Ba2SrAu3Zn6Ga3 (Fmm2)

Ba2SrAu3Zn6Ga3 was modelled from BaAuZn2Ge (I4mm) by replacing Ge by Ga, then replacing 33.3% of the Ba by Sr in an ordered pattern.

Method
The geometry is from r2SCAN (our DFT code, 500 eV cutoff) under symmetry constraints. Single-point runs followed with the hybrid HSE06 (our DFT code). Values from PBEsol (our DFT code) and the machine-learned potential MACE-MPA-0 follow a separate relaxation.

Computing times, on virtual CPUs of a shared AMD EPYC server
Method | k-points | One run
r2SCAN (our DFT code) | 8×8×8 | 3.8 min on 4 CPUs
r2SCAN (VASP) | 8×8×8 | not given
PBEsol (our DFT code) | 8×8×8 | 3.9 min on 2 CPUs
r2SCAN+D4 (our DFT code) | 8×8×8 | 4.4 min on 2 CPUs
HSE06 (our DFT code) | 8×8×8 | 7.8 min on 16 CPUs
HISS (our DFT code) | 8×8×8 | 8.3 min on 16 CPUs
MACE-MPA-0 | n/a | under 1 s on 1 CPU
One run is the wall time to compute the 15-atom cell from scratch, at fixed geometry with those k-points, plus any analysis of its bands, orbitals and charges, which differs between methods.

HSE06 tends to make a metal's bands too wide and its moments too large, so a GGA is often nearer to measurement. The density of states is a broadened average over interpolated bands, and can be 20% or more from the value at the Fermi level itself. The k-mesh alone changes the proportions of a cell here by 1.7%, so axial ratios and single lattice constants are uncertain by about that much.

Structure
Orthorhombic, Fmm2 (No. 42), with a = 6.383 Å, b = 19.246 Å, c = 10.611 Å
Zn 16e (0.248, 0.0797, 0.2573), 8b (1/4, 1/4, 0.2567)
Ga 8c (0, 0.3360, 0.3714), 4a (0, 0, 0.3791)
Sr 4a (0, 0, 0.0023)
Ba 8c (0, 0.3332, 0.0024)
Au 4a (0, 0, 0.6226), 8c (0, 0.1638, 0.1247)

Stability
At 0 K, MACE-MPA-0 finds no imaginary vibration in a supercell of 60 atoms.

Properties
Property | r2SCAN | HSE06 | PBEsol | MACE-MPA-0
Formation energy (eV/atom) | −0.468 | n/a | −0.420 | −0.425
Volume per atom (Å³) | 21.73 | n/a | 21.11 | 22.61
Bulk modulus (GPa) | n/a | n/a | n/a | 48
Density of states within 0.4 eV of E_F (states/eV per atom) | 0.45 | 0.41 | 0.49 | n/a

It has no band gap in r2SCAN. It has none in HSE06 or HISS either.